Zr3V3Ir2 (Pmm2)

Zr3V3Ir2 was built from Ti3Nb3Ir2 (Pmm2) by replacing Ti by Zr, then replacing Nb by V.

r2SCAN: meta-GGA DFT (our DFT code), gave the structure
HSE06: hybrid DFT (our DFT code), relaxed for itself
PBEsol: plane-wave DFT (our DFT code), relaxed for itself
PET-MAD-S 1.6: machine-learned potential, relaxed for itself

Computing times, on virtual CPUs of a shared AMD EPYC server
Method | k-points | One run
r2SCAN (our DFT code) | 7×7×7 | 87 s on 1 CPU
r2SCAN (VASP) | 7×7×7 | not given
PBEsol (our DFT code) | 7×7×7 | 58 s on 1 CPU
MS-PBEl (VASP) | 7×7×7 | not given
r2SCAN+SOC (our DFT code) | 7×7×7 | 5.5 min on 6 CPUs
HSE06 (our DFT code) | 6×6×6 | 1.9 min on 4 CPUs
PET-MAD-S 1.6 | n/a | under 1 s on 1 CPU
PBEsol+DMFT (w2dynamics) | 8×8×8 | not given
One run is the wall time to compute the 8-atom cell from scratch, at fixed geometry with those k-points, plus any analysis of its bands, orbitals and charges, which differs between methods. DMFT's k-points and times are for primitive cells, which can have fewer atoms, and one run covers its bands and all the iterations of its loop.

HSE06 tends to make a metal's bands too wide and its moments too large, so a GGA is often nearer to measurement. The density of states is a broadened average over interpolated bands, and can be 20% or more from the value at the Fermi level itself.

The crystal is orthorhombic (Pmm2). Its primitive cell in POSCAR format:
Zr3V3Ir2
1.0
0 0 -5.216
5.0382 0 0
0 -5.0489 0
Zr V Ir
3 3 2
Direct
0 0 0.9906
0.2547 0.5 0.2542
0.7453 0.5 0.2542
0 0 0.5059
0.5 0.245 0.7479
0.5 0.755 0.7479
0 0.5 0.7454
0.5 0 0.2567

At 0 K, PBEsol finds no imaginary vibration at the zone centre.

Property | r2SCAN | HSE06 | PBEsol | PET-MAD-S 1.6
Formation energy (eV/atom) | −0.343 | −0.362 | −0.318 | −0.359
Volume per atom (Å³) | 16.59 | 16.45 | 16.19 | 16.73
Bulk modulus (GPa) | n/a | n/a | n/a | 151
Density of states at E_F (states/eV per atom) | 0.94 | 0.73 | 0.95 | n/a
Highest phonon at Γ (cm⁻¹) | n/a | n/a | 302 | 284

It has no band gap in r2SCAN, and the states at the Fermi level are mainly V d and Zr d. It has none in HSE06 either. Dynamical mean-field theory (PBEsol+DMFT in w2dynamics; U = 4.9 eV and J = 0.64 eV on V d) describes the paramagnet at 600 K. Such results depend on U and J. The paramagnet is a Fermi liquid. It has a mass enhancement of 1.2 and no large unscreened d moment.